Na7TaO6 (R3)

Na7TaO6 was derived from Li7TaO6 (R3) by replacing Li by Na.

Method
r2SCAN: meta-GGA DFT (our DFT code), gave the structure
HSE06: hybrid DFT (VASP), at the r2SCAN geometry
PBEsol: plane-wave DFT (our DFT code), relaxed for itself

Computing times, on virtual CPUs of a shared AMD EPYC server
Method | k-points | One run
r2SCAN (our DFT code) | 6×6×6 | 83 s on 1 CPU
PBEsol (our DFT code) | 6×6×6 | 50 s on 1 CPU
r2SCAN+D3(BJ) (our DFT code) | 6×6×6 | 47 s on 1 CPU
OFR2 (VASP) | 6×6×6 | not given
HSE06 (VASP) | 3×3×3 | not given
DD-RSH-CAM (VASP) | 3×3×3 | not given
RPA@r2SCAN (VASP) | n/a | not given
HSE06+BSE (VASP) | 5×5×5 | not given
One run is the wall time to compute the 14-atom cell from scratch, at fixed geometry with those k-points, plus any analysis of its bands, orbitals and charges, which differs between methods. One run of DD-RSH-CAM (VASP) leaves out the run for its permittivity. The time of a method with +BSE in its name includes its semilocal bands and screening, but not the run whose gap it borrows. The RPA's time for a cell covers about twenty starts of its program, on the primitive cell and several k-meshes, which count as one run.

Structure
{"space_group": "R3 (No. 146, hexagonal axes)", "abc_angstrom": [6.393, 6.393, 15.331], "angles": [90, 90, 120], "sites": [["Na", "3a", 0, 0, 0.001], ["Na", "9b", 0.327, 0.061, 0.2144], ["Na", "9b", 0.3112, 0.3941, 0.0933], ["O", "9b", 0.0732, 0.6658, 0.2467], ["O", "9b", 0.3813, 0.086, 0.0616], ["Ta", "3a", 0, 0, 0.6536]]}

Stability
At 0 K, r2SCAN finds no imaginary vibration at the zone centre. The RPA's numerical error is about 5 meV per atom in a crystal with a clear gap and 15 in one without, or at times three times that, so it doesn't resolve smaller differences. In RPA@r2SCAN (VASP), at the r2SCAN geometry, this crystal's formation energy from the elements is −1.979 eV/atom.

Properties
Property | Method and value
Band gap (eV) | r2SCAN gives 3.38, HSE06 gives 4.36, PBEsol gives 2.74
Formation energy (eV/atom) | r2SCAN gives −1.945, PBEsol gives −1.782
Volume per atom (Å³) | r2SCAN gives 12.92, PBEsol gives 13.02
Mean static permittivity | r2SCAN gives 11.2, PBEsol gives 12.3
Bulk modulus (GPa) | PBEsol gives 68
Harmonic-mean electron mass (m_e) | r2SCAN gives 0.464, PBEsol gives 0.423

In r2SCAN the gap is indirect; the valence edge is mainly O p; the conduction edge is mainly Na s and O s. The hybrid DD-RSH-CAM in the program VASP disagrees on the band gap, giving 6.29 eV. Excitons were added by the Bethe-Salpeter equation (HSE06+BSE, in VASP), on r2SCAN bands moved rigidly to the gap of HSE06. In tests, such excitons' binding energies lay 10 to 90% above those of published calculations. The ions are held still. In a polar crystal their screening weakens the real binding, at times severalfold if it is well under 1 eV. The equation's k-mesh and limited bands can put its refractive index 5% off, or 10% near the absorption edge. HSE06's gap is often 1 to 3 eV too narrow in a wide-gap crystal, and about 1 eV in a thin film, which puts the excitons too low by as much, and an index up to 15% too high. In HSE06+BSE, the lowest direct exciton's binding energy is 0.92 eV, the lowest bright exciton's energy is 3.71 eV and the mean refractive index at 589 nm is 1.92. The binding energy counts from the smallest direct gap, and that exciton is dark or weak.